Relaxed structures: TiSiO4

Films of TiSiO4 with (010) faces were cut to different thicknesses. Each has the bulk's composition, and bare surfaces. Indices refer to the conventional cell of the ordered crystal (Cmmm). The in-plane lattice was held at the bulk's, and all atoms relaxed.

TiSiO4 (Cmmm), relaxed in PBE (GPAW):
{"group": "Cmmm", "cell": {"a": 6.307, "b": 6.371, "c": 2.812}, "sites": [["O", "4g", 0.2093, 0.5, 0], ["O", "4j", 0, 0.1828, 0.5], ["Si", "2a", 0, 0, 0], ["Ti", "2c", 0, 0.5, 0.5]]}

The (010) surface of TiSiO4 (Cmmm), 6.4 Å film, relaxed in PBE (GPAW):
12
Lattice="2.8122 0 0 0 6.3072 0 0 0 18.5006" pbc="T T F"
O 1.406 3.154 6.37
Si 0 3.154 7.33
O 0 1.278 7.538
O 0 5.029 7.538
Ti 1.406 0 7.931
O 1.406 3.154 8.75
O 1.406 0 9.751
Ti 1.406 3.154 10.57
O 0 1.876 10.962
O 0 4.431 10.962
Si 0 0 11.17
O 1.406 0 12.13

The (010) surface of TiSiO4 (Cmmm), 9.5 Å film, relaxed in PBE (GPAW):
18
Lattice="2.8122 0 0 0 6.3072 0 0 0 21.6807" pbc="T T F"
O 1.406 3.154 6.475
O 0 1.256 7.514
Si 0 3.154 7.48
O 0 5.051 7.514
Ti 1.406 0 7.799
O 1.406 3.154 8.831
O 1.406 0 9.68
Si 0 0 10.84
O 0 1.791 10.84
Ti 1.406 3.154 10.84
O 0 4.516 10.84
O 1.406 0 12
O 1.406 3.154 12.85
Ti 1.406 0 13.882
O 0 1.256 14.167
Si 0 3.154 14.2
O 0 5.051 14.167
O 1.406 3.154 15.206

The (010) surface of TiSiO4 (Cmmm), 12.7 Å film, relaxed in PBE (GPAW):
24
Lattice="2.8122 0 0 0 6.3072 0 0 0 24.8609" pbc="T T F"
O 1.406 3.154 6.372
Si 0 3.154 7.353
O 0 1.265 7.488
O 0 5.043 7.488
Ti 1.406 0 7.838
O 1.406 3.154 8.737
O 1.406 0 9.688
Ti 1.406 3.154 10.629
O 0 1.825 10.802
O 0 4.482 10.802
Si 0 0 10.961
O 1.406 0 12.031
O 1.406 3.154 12.83
Si 0 3.154 13.9
O 0 1.329 14.059
O 0 4.978 14.059
Ti 1.406 0 14.232
O 1.406 3.154 15.173
O 1.406 0 16.124
Ti 1.406 3.154 17.022
O 0 1.889 17.373
O 0 4.418 17.373
Si 0 0 17.508
O 1.406 0 18.489
